Relaxed structures: Zr4C3N

Biaxial strain was applied to Zr4C3N in the (0001) plane. Positive strain is tensile. Indices refer to the conventional cell of the ordered crystal (R-3m). On the cubic axes of the simpler crystal in which C and N aren't told apart, (0001) is of the type {111}. The atoms and the rest of the lattice relaxed, so that the only stress is the imposed one.

Zr4C3N (R-3m), -0.75% biaxial strain in the (0001) plane, relaxed in PBEsol (Quantum ESPRESSO):
{"group": "R-3m", "cell": {"a": 3.261, "c": 32.257}, "sites": [["C", "3b", 0, 0, 0.5], ["C", "6c", 0, 0, 0.2516], ["N", "3a", 0, 0, 0], ["Zr", "6c", 0, 0, 0.1253], ["Zr", "6c", 0, 0, 0.3757]]}

Zr4C3N (R-3m), -1.5% biaxial strain in the (0001) plane, relaxed in PBEsol (Quantum ESPRESSO):
{"group": "R-3m", "cell": {"a": 3.236, "c": 32.395}, "sites": [["C", "3b", 0, 0, 0.5], ["C", "6c", 0, 0, 0.2516], ["N", "3a", 0, 0, 0], ["Zr", "6c", 0, 0, 0.1253], ["Zr", "6c", 0, 0, 0.3757]]}

Zr4C3N (R-3m), -2.25% biaxial strain in the (0001) plane, relaxed in PBEsol (Quantum ESPRESSO):
{"group": "R-3m", "cell": {"a": 3.212, "c": 32.537}, "sites": [["C", "3b", 0, 0, 0.5], ["C", "6c", 0, 0, 0.2515], ["N", "3a", 0, 0, 0], ["Zr", "6c", 0, 0, 0.1252], ["Zr", "6c", 0, 0, 0.3756]]}

Zr4C3N (R-3m), -2.25% biaxial strain in the (0001) plane, other dimensions held, relaxed in PBEsol (Quantum ESPRESSO):
{"group": "R-3m", "cell": {"a": 3.212, "c": 32.123}, "sites": [["C", "3b", 0, 0, 0.5], ["C", "6c", 0, 0, 0.2515], ["N", "3a", 0, 0, 0], ["Zr", "6c", 0, 0, 0.1252], ["Zr", "6c", 0, 0, 0.3756]]}
